Relaxed structures: CaZr2Pt2

In CaZr2Pt2, every Pt atom was replaced by Pd or Ag. Each began in the structure of CaZr2Pt2, and the atoms and the lattice relaxed within its symmetry.

CaZr2Pt2 (I4/mmm), relaxed in PBEsol (our DFT code):
{"group": "I4/mmm", "cell": {"a": 4.616, "c": 10.585}, "sites": [["Ca", "2a", 0, 0, 0], ["Pt", "4e", 0, 0, 0.3772], ["Zr", "4d", 0, 0.5, 0.25]]}

CaZr2Pt2 (I4/mmm), relaxed in rev-vdW-DF2 (VASP):
{"group": "I4/mmm", "cell": {"a": 4.633, "c": 10.701}, "sites": [["Ca", "2a", 0, 0, 0], ["Pt", "4e", 0, 0, 0.3773], ["Zr", "4d", 0, 0.5, 0.25]]}

CaZr2Pt2 (I4/mmm), relaxed in MS1 (VASP):
{"group": "I4/mmm", "cell": {"a": 4.64, "c": 10.64}, "sites": [["Ca", "2a", 0, 0, 0], ["Pt", "4e", 0, 0, 0.3781], ["Zr", "4d", 0, 0.5, 0.25]]}

CaZr2Pt2 (I4/mmm), relaxed in r2SCAN+SOC (our DFT code):
{"group": "I4/mmm", "cell": {"a": 4.647, "c": 10.653}, "sites": [["Ca", "2a", 0, 0, 0], ["Pt", "4e", 0, 0, 0.3779], ["Zr", "4d", 0, 0.5, 0.25]]}

CaZr2Pt2 (I4/mmm), relaxed in HSE06 (our DFT code):
{"group": "I4/mmm", "cell": {"a": 4.649, "c": 10.636}, "sites": [["Ca", "2a", 0, 0, 0], ["Pt", "4e", 0, 0, 0.3775], ["Zr", "4d", 0, 0.5, 0.25]]}

CaZr2Pt2 (I4/mmm), relaxed in HISS (our DFT code):
{"group": "I4/mmm", "cell": {"a": 4.65, "c": 10.601}, "sites": [["Ca", "2a", 0, 0, 0], ["Pt", "4e", 0, 0, 0.3779], ["Zr", "4d", 0, 0.5, 0.25]]}

CaZr2Pt2 (I4/mmm), relaxed in LDA (SIESTA):
{"group": "I4/mmm", "cell": {"a": 4.578, "c": 10.484}, "sites": [["Ca", "2a", 0, 0, 0], ["Pt", "4e", 0, 0, 0.3773], ["Zr", "4d", 0, 0.5, 0.25]]}

CaZr2Pd2 (I4/mmm), relaxed in PBEsol (our DFT code):
{"group": "I4/mmm", "cell": {"a": 4.609, "c": 10.624}, "sites": [["Ca", "2a", 0, 0, 0], ["Pd", "4e", 0, 0, 0.3781], ["Zr", "4d", 0, 0.5, 0.25]]}

CaZr2Pd2 (I4/mmm), relaxed in rev-vdW-DF2 (VASP):
{"group": "I4/mmm", "cell": {"a": 4.623, "c": 10.761}, "sites": [["Ca", "2a", 0, 0, 0], ["Pd", "4e", 0, 0, 0.3786], ["Zr", "4d", 0, 0.5, 0.25]]}

CaZr2Pd2 (I4/mmm), relaxed in MS1 (VASP):
{"group": "I4/mmm", "cell": {"a": 4.64, "c": 10.77}, "sites": [["Ca", "2a", 0, 0, 0], ["Pd", "4e", 0, 0, 0.3783], ["Zr", "4d", 0, 0.5, 0.25]]}

CaZr2Pd2 (I4/mmm), relaxed in r2SCAN+SOC (our DFT code):
{"group": "I4/mmm", "cell": {"a": 4.655, "c": 10.696}, "sites": [["Ca", "2a", 0, 0, 0], ["Pd", "4e", 0, 0, 0.3781], ["Zr", "4d", 0, 0.5, 0.25]]}

CaZr2Pd2 (I4/mmm), relaxed in HSE06 (our DFT code):
{"group": "I4/mmm", "cell": {"a": 4.642, "c": 10.766}, "sites": [["Ca", "2a", 0, 0, 0], ["Pd", "4e", 0, 0, 0.3777], ["Zr", "4d", 0, 0.5, 0.25]]}

CaZr2Pd2 (I4/mmm), relaxed in HISS (our DFT code):
{"group": "I4/mmm", "cell": {"a": 4.643, "c": 10.787}, "sites": [["Ca", "2a", 0, 0, 0], ["Pd", "4e", 0, 0, 0.378], ["Zr", "4d", 0, 0.5, 0.25]]}

CaZr2Pd2 (I4/mmm), relaxed in LDA (SIESTA):
{"group": "I4/mmm", "cell": {"a": 4.563, "c": 10.503}, "sites": [["Ca", "2a", 0, 0, 0], ["Pd", "4e", 0, 0, 0.3786], ["Zr", "4d", 0, 0.5, 0.25]]}

CaZr2Ag2 (I4/mmm), unstable to distortion according to a learned potential, relaxed in PBEsol (our DFT code):
{"group": "I4/mmm", "cell": {"a": 4.088, "c": 13.853}, "sites": [["Ag", "4e", 0, 0, 0.4021], ["Ca", "2a", 0, 0, 0], ["Zr", "4d", 0, 0.5, 0.25]]}

CaZr2Ag2 (I4/mmm), unstable to distortion according to a learned potential, relaxed in rev-vdW-DF2 (VASP):
{"group": "I4/mmm", "cell": {"a": 4.109, "c": 14.01}, "sites": [["Ag", "4e", 0, 0, 0.4023], ["Ca", "2a", 0, 0, 0], ["Zr", "4d", 0, 0.5, 0.25]]}

CaZr2Ag2 (I4/mmm), unstable to distortion according to a learned potential, relaxed in MS1 (VASP):
{"group": "I4/mmm", "cell": {"a": 4.184, "c": 13.808}, "sites": [["Ag", "4e", 0, 0, 0.4008], ["Ca", "2a", 0, 0, 0], ["Zr", "4d", 0, 0.5, 0.25]]}

CaZr2Ag2 (I4/mmm), unstable to distortion according to a learned potential, relaxed in r2SCAN+SOC (our DFT code):
{"group": "I4/mmm", "cell": {"a": 4.144, "c": 13.973}, "sites": [["Ag", "4e", 0, 0, 0.4023], ["Ca", "2a", 0, 0, 0], ["Zr", "4d", 0, 0.5, 0.25]]}

CaZr2Ag2 (I4/mmm), unstable to distortion according to a learned potential, relaxed in HSE06 (our DFT code):
{"group": "I4/mmm", "cell": {"a": 4.149, "c": 14.143}, "sites": [["Ag", "4e", 0, 0, 0.402], ["Ca", "2a", 0, 0, 0], ["Zr", "4d", 0, 0.5, 0.25]]}

CaZr2Ag2 (I4/mmm), unstable to distortion according to a learned potential, relaxed in HISS (our DFT code):
{"group": "I4/mmm", "cell": {"a": 4.185, "c": 14.088}, "sites": [["Ag", "4e", 0, 0, 0.4017], ["Ca", "2a", 0, 0, 0], ["Zr", "4d", 0, 0.5, 0.25]]}

CaZr2Ag2 (I4/mmm), unstable to distortion according to a learned potential, relaxed in LDA (SIESTA):
{"group": "I4/mmm", "cell": {"a": 4.038, "c": 13.685}, "sites": [["Ag", "4e", 0, 0, 0.4024], ["Ca", "2a", 0, 0, 0], ["Zr", "4d", 0, 0.5, 0.25]]}

CaZr2Ag2 (I4/mmm), held on the lattice of CaZr2Pt2, relaxed in r2SCAN (our DFT code):
{"group": "I4/mmm", "cell": {"a": 4.652, "c": 10.663}, "sites": [["Ag", "4e", 0, 0, 0.385], ["Ca", "2a", 0, 0, 0], ["Zr", "4d", 0, 0.5, 0.25]]}

CaZr2Ag2 (I4/mmm), held on the lattice of CaZr2Pt2, relaxed in PBEsol (our DFT code):
{"group": "I4/mmm", "cell": {"a": 4.616, "c": 10.585}, "sites": [["Ag", "4e", 0, 0, 0.3844], ["Ca", "2a", 0, 0, 0], ["Zr", "4d", 0, 0.5, 0.25]]}

CaZr2Ag2 (I4/mmm), held on the lattice of CaZr2Pt2, relaxed in rev-vdW-DF2 (VASP):
{"group": "I4/mmm", "cell": {"a": 4.633, "c": 10.701}, "sites": [["Ag", "4e", 0, 0, 0.385], ["Ca", "2a", 0, 0, 0], ["Zr", "4d", 0, 0.5, 0.25]]}

CaZr2Ag2 (I4/mmm), held on the lattice of CaZr2Pt2, relaxed in MS1 (VASP):
{"group": "I4/mmm", "cell": {"a": 4.64, "c": 10.64}, "sites": [["Ag", "4e", 0, 0, 0.3847], ["Ca", "2a", 0, 0, 0], ["Zr", "4d", 0, 0.5, 0.25]]}

CaZr2Ag2 (I4/mmm), held on the lattice of CaZr2Pt2, relaxed in r2SCAN+SOC (our DFT code):
{"group": "I4/mmm", "cell": {"a": 4.647, "c": 10.653}, "sites": [["Ag", "4e", 0, 0, 0.385], ["Ca", "2a", 0, 0, 0], ["Zr", "4d", 0, 0.5, 0.25]]}

CaZr2Ag2 (I4/mmm), held on the lattice of CaZr2Pt2, relaxed in HSE06 (our DFT code):
{"group": "I4/mmm", "cell": {"a": 4.649, "c": 10.636}, "sites": [["Ag", "4e", 0, 0, 0.3848], ["Ca", "2a", 0, 0, 0], ["Zr", "4d", 0, 0.5, 0.25]]}

CaZr2Ag2 (I4/mmm), held on the lattice of CaZr2Pt2, relaxed in HISS (our DFT code):
{"group": "I4/mmm", "cell": {"a": 4.65, "c": 10.601}, "sites": [["Ag", "4e", 0, 0, 0.385], ["Ca", "2a", 0, 0, 0], ["Zr", "4d", 0, 0.5, 0.25]]}

CaZr2Ag2 (I4/mmm), held on the lattice of CaZr2Pt2, relaxed in LDA (SIESTA):
{"group": "I4/mmm", "cell": {"a": 4.578, "c": 10.484}, "sites": [["Ag", "4e", 0, 0, 0.3842], ["Ca", "2a", 0, 0, 0], ["Zr", "4d", 0, 0.5, 0.25]]}
